Relaxed structures: Th2AsN2

In Th2AsN2 at 2 GPa, every Th atom was replaced by Zr, La, Ce or Lu. Each began in the structure of Th2AsN2, and the atoms and the lattice relaxed at 2 GPa within its symmetry.

Th2AsN2 (I4/mmm), at 2 GPa, relaxed in r2SCAN+rVV10 (our DFT code):
{"group": "I4/mmm", "cell": {"a": 3.962, "c": 12.831}, "sites": [["As", "2a", 0, 0, 0], ["N", "4d", 0, 0.5, 0.25], ["Th", "4e", 0, 0, 0.3433]]}

Zr2AsN2 (I4/mmm), at 2 GPa, relaxed in r2SCAN (our DFT code):
{"group": "I4/mmm", "cell": {"a": 3.655, "c": 12.105}, "sites": [["As", "2a", 0, 0, 0], ["N", "4d", 0, 0.5, 0.25], ["Zr", "4e", 0, 0, 0.3349]]}

Zr2AsN2 (I4/mmm), at 2 GPa, relaxed in PBEsol (VASP):
{"group": "I4/mmm", "cell": {"a": 3.623, "c": 11.92}, "sites": [["As", "2a", 0, 0, 0], ["N", "4d", 0, 0.5, 0.25], ["Zr", "4e", 0, 0, 0.3372]]}

Zr2AsN2 (I4/mmm), at 2 GPa, relaxed in r2SCAN+rVV10 (our DFT code):
{"group": "I4/mmm", "cell": {"a": 3.644, "c": 12.031}, "sites": [["As", "2a", 0, 0, 0], ["N", "4d", 0, 0.5, 0.25], ["Zr", "4e", 0, 0, 0.3358]]}

La2AsN2 (I4/mmm), at 2 GPa, relaxed in r2SCAN (our DFT code):
{"group": "I4/mmm", "cell": {"a": 3.956, "c": 13.514}, "sites": [["As", "2a", 0, 0, 0], ["La", "4e", 0, 0, 0.3462], ["N", "4d", 0, 0.5, 0.25]]}

La2AsN2 (I4/mmm), at 2 GPa, relaxed in PBEsol (VASP):
{"group": "I4/mmm", "cell": {"a": 3.914, "c": 13.163}, "sites": [["As", "2a", 0, 0, 0], ["La", "4e", 0, 0, 0.3476], ["N", "4d", 0, 0.5, 0.25]]}

La2AsN2 (I4/mmm), at 2 GPa, relaxed in r2SCAN+rVV10 (our DFT code):
{"group": "I4/mmm", "cell": {"a": 3.939, "c": 13.381}, "sites": [["As", "2a", 0, 0, 0], ["La", "4e", 0, 0, 0.3475], ["N", "4d", 0, 0.5, 0.25]]}

Ce2AsN2 (I4/mmm), at 2 GPa, relaxed in r2SCAN (our DFT code):
{"group": "I4/mmm", "cell": {"a": 3.859, "c": 12.726}, "sites": [["As", "2a", 0, 0, 0], ["Ce", "4e", 0, 0, 0.3405], ["N", "4d", 0, 0.5, 0.25]]}

Ce2AsN2 (I4/mmm), at 2 GPa, relaxed in PBEsol (VASP):
{"group": "I4/mmm", "cell": {"a": 3.825, "c": 12.405}, "sites": [["As", "2a", 0, 0, 0], ["Ce", "4e", 0, 0, 0.3429], ["N", "4d", 0, 0.5, 0.25]]}

Ce2AsN2 (I4/mmm), at 2 GPa, relaxed in r2SCAN+rVV10 (our DFT code):
{"group": "I4/mmm", "cell": {"a": 3.847, "c": 12.604}, "sites": [["As", "2a", 0, 0, 0], ["Ce", "4e", 0, 0, 0.3415], ["N", "4d", 0, 0.5, 0.25]]}

Lu2AsN2 (I4/mmm), at 2 GPa, relaxed in r2SCAN (our DFT code) (doubtful):
{"group": "I4/mmm", "cell": {"a": 3.533, "c": 13.041}, "sites": [["As", "2a", 0, 0, 0], ["Lu", "4e", 0, 0, 0.3507], ["N", "4d", 0, 0.5, 0.25]]}

Lu2AsN2 (I4/mmm), at 2 GPa, relaxed in PBEsol (VASP):
{"group": "I4/mmm", "cell": {"a": 3.501, "c": 12.938}, "sites": [["As", "2a", 0, 0, 0], ["Lu", "4e", 0, 0, 0.3525], ["N", "4d", 0, 0.5, 0.25]]}

Lu2AsN2 (I4/mmm), at 2 GPa, relaxed in r2SCAN+rVV10 (our DFT code):
{"group": "I4/mmm", "cell": {"a": 3.516, "c": 12.965}, "sites": [["As", "2a", 0, 0, 0], ["Lu", "4e", 0, 0, 0.3518], ["N", "4d", 0, 0.5, 0.25]]}
